ScTlGe (F-43m)

This crystal was built from ScAuGe (F-43m) by replacing Au by Tl.

The geometry is from PBE (VASP, 500 eV cutoff) under symmetry constraints. Values from the machine-learned potential PET-MAD-S 1.6 and r2SCAN (GPAW) follow a separate relaxation.

Computing times, on virtual CPUs of a shared server
Method | k-points | One run
PBE (VASP) | 10×10×10 | not given
r2SCAN (GPAW) | 10×10×10 | 2.8 min on 2 CPUs
PET-MAD-S 1.6 | n/a | under 1 s on 1 CPU
One run is the wall time to compute the 3-atom cell from scratch, at fixed geometry with those k-points, plus any analysis of its bands, orbitals and charges, which differs between methods.

A machine-learned potential finds that this structure, once disturbed, distorts and gains at least 447 meV per atom. The density of states is a broadened average over interpolated bands, and can be 20% or more from the value at the Fermi level itself. The Fermi velocity is from interpolated bands, which at times puts it 10 to 20% too low.

The crystal is cubic (F-43m). Its primitive cell in JSON:
{"lattice_angstrom": [[0.0, 3.4012, 3.4012], [3.4012, 0.0, 3.4012], [3.4012, 3.4012, 0.0]], "species": ["Sc", "Ge", "Tl"], "fractional": [[0.75, 0.75, 0.75], [0.25, 0.25, 0.25], [0.5, 0.5, 0.5]]}

Formation energy (eV/atom): PBE gives 0.209, PET-MAD-S 1.6 gives 0.233
Volume per atom (Å³): PBE gives 26.23, PET-MAD-S 1.6 gives 25.51, r2SCAN gives 25.25
Density of states at E_F (states/eV per atom): PBE gives 0.90, r2SCAN gives 0.80
Highest phonon at Γ (cm⁻¹): PBE gives 154, PET-MAD-S 1.6 gives 157
Mean Fermi velocity (10⁵ m/s): PBE gives 4.2, r2SCAN gives 4.5

It has no band gap in PBE.

At 0 K, PBE finds it unstable against strain. In PBE it is unstable against its elements.